Relaxed structures: NiGe2

Films of NiGe2 were cut with (110), (111) or (311) faces. Each has the bulk's composition, and bare surfaces. The in-plane lattice was held at the bulk's, and all atoms relaxed.

The (110) surface of NiGe2 (Fm-3m), 10.0 Å film, relaxed in r2SCAN (VASP):
15
Lattice="4.0148 0 0 0 5.6777 0 0 0 21.0168" pbc="T T F"
Ge 0 1.343 6.434
Ge 0 4.335 6.434
Ni 2.007 2.839 6.644
Ge 2.007 1.39 8.478
Ge 2.007 4.288 8.478
Ni 0 0 8.574
Ge 0 1.43 10.508
Ni 2.007 2.839 10.508
Ge 0 4.247 10.508
Ni 0 0 12.443
Ge 2.007 1.39 12.539
Ge 2.007 4.288 12.539
Ni 2.007 2.839 14.372
Ge 0 1.343 14.583
Ge 0 4.335 14.583

The (110) surface of NiGe2 (Fm-3m), 10.0 Å film, relaxed in PBEsol (GPAW):
15
Lattice="4.0076 0 0 0 5.6677 0 0 0 21.0168" pbc="T T F"
Ge 0 1.37 6.435
Ge 0 4.298 6.435
Ni 2.004 2.834 6.641
Ge 2.004 1.392 8.484
Ge 2.004 4.276 8.484
Ni 0 0 8.563
Ge 0 1.426 10.508
Ni 2.004 2.834 10.508
Ge 0 4.241 10.508
Ni 0 0 12.453
Ge 2.004 1.392 12.532
Ge 2.004 4.276 12.532
Ni 2.004 2.834 14.375
Ge 0 1.37 14.582
Ge 0 4.298 14.582

The (111) surface of NiGe2 (Fm-3m), 13.1 Å film, relaxed in r2SCAN (VASP):
12
Lattice="4.0148 0 0 -2.0074 3.4769 0 0 0 24.455" pbc="T T F"
Ge 0 0 6.567
Ni 0 2.318 7.377
Ge 2.007 1.159 8.083
Ge 0 2.318 9.787
Ni 2.007 1.159 10.565
Ge 0 0 11.425
Ge 2.007 1.159 13.03
Ni 0 0 13.89
Ge 0 2.318 14.668
Ge 0 0 16.372
Ni 0 2.318 17.078
Ge 2.007 1.159 17.888

The (111) surface of NiGe2 (Fm-3m), 13.1 Å film, relaxed in PBEsol (GPAW):
12
Lattice="4.0076 0 0 -2.0038 3.4707 0 0 0 24.455" pbc="T T F"
Ge 0 0 6.57
Ni 0 2.314 7.366
Ge 2.004 1.157 8.099
Ge 0 2.314 9.785
Ni 2.004 1.157 10.567
Ge 0 0 11.428
Ge 2.004 1.157 13.027
Ni 0 0 13.888
Ge 0 2.314 14.67
Ge 0 0 16.356
Ni 0 2.314 17.089
Ge 2.004 1.157 17.885

The (311) surface of NiGe2 (Fm-3m), 8.5 Å film, relaxed in r2SCAN (VASP):
15
Lattice="6.9538 0 0 -1.159 3.8438 0 0 0 20.6914" pbc="T T F"
Ge 0.143 2.14 6.597
Ni 2.457 2.838 7.155
Ge 4.819 3.55 7.211
Ge 3.568 1.076 8.174
Ni 5.866 1.769 8.714
Ge 1.185 2.454 9.089
Ge 5.787 3.842 9.937
Ni 2.318 0.699 10.346
Ge 4.644 1.4 10.754
Ge 2.292 2.788 11.603
Ni 4.565 3.473 11.978
Ge 1.068 0.322 12.517
Ge 5.611 1.692 13.48
Ni 1.02 2.404 13.537
Ge 3.333 3.102 14.095

The (311) surface of NiGe2 (Fm-3m), 8.5 Å film, relaxed in PBEsol (GPAW):
15
Lattice="6.9414 0 0 -1.1569 3.837 0 0 0 20.6914" pbc="T T F"
Ge 0.153 2.139 6.595
Ni 2.437 2.828 7.152
Ge 4.793 3.538 7.223
Ge 3.55 1.07 8.175
Ni 5.846 1.763 8.705
Ge 1.175 2.447 9.094
Ge 5.773 3.834 9.932
Ni 2.314 0.698 10.346
Ge 4.639 1.399 10.759
Ge 2.295 2.785 11.597
Ni 4.566 3.47 11.987
Ge 1.077 0.325 12.516
Ge 5.619 1.694 13.468
Ni 1.033 2.404 13.539
Ge 3.318 3.093 14.097
